Crystal record: ZrTi2MoN4 (P4/mmm)

ZrTi2MoN4 was built from HfTi2MoN4 (P4/mmm; itself made from HfTiN2 by substitution) by replacing Hf by Zr.

Method
PBEsol: plane-wave DFT (Quantum ESPRESSO), gave the structure
MACE-MPA-0: machine-learned potential, relaxed for itself

Computing times, on virtual CPUs of a shared server
Method | k-points | One run
PBEsol (Quantum ESPRESSO) | 13×13×5 | 80 s on 6 CPUs
MACE-MPA-0 | n/a | 1.2 s on 1 CPU
One run is the wall time to compute the 8-atom cell from scratch, at fixed geometry with those k-points, plus any analysis of its bands, orbitals and charges, which differs between methods.

A machine-learned potential finds that this structure, once disturbed, distorts and gains at least 31 meV per atom. The density of states is a broadened average over interpolated bands, and can be 20% or more from the value at the Fermi level itself.

Structure
Tetragonal, P4/mmm (No. 123), with a = 3.064 Å, c = 8.656 Å
N 2g (0, 0, 0.254), 1c (1/2, 1/2, 0), 1d (1/2, 1/2, 1/2)
Ti 2h (1/2, 1/2, 0.263)
Mo 1b (0, 0, 1/2)
Zr 1a (0, 0, 0)

Properties
Method | Formation energy (eV/atom) | Volume per atom (Å³) | Bulk modulus (GPa) | Density of states at E_F (states/eV per atom)
PBEsol | −1.504 | 10.16 | n/a | 0.50
MACE-MPA-0 | −1.359 | 10.63 | 244 | n/a

It has no band gap in PBEsol, and the states at the Fermi level are mainly Ti d and Mo d.

Stability
At 0 K, MACE-MPA-0 finds it unstable, with imaginary vibration in a supercell of 32 atoms (down to 139i cm⁻¹).